Relaxed structures: BaF2

In BaF2, every F atom was replaced by H or Cl. Each began in the structure of BaF2, and the atoms and the lattice relaxed within its symmetry.

BaH2 (Fm-3m), relaxed in PBE (Quantum ESPRESSO):
{"group": "Fm-3m", "cell": {"a": 6.341}, "sites": [["Ba", "4a", 0, 0, 0], ["H", "8c", 0.25, 0.25, 0.25]]}
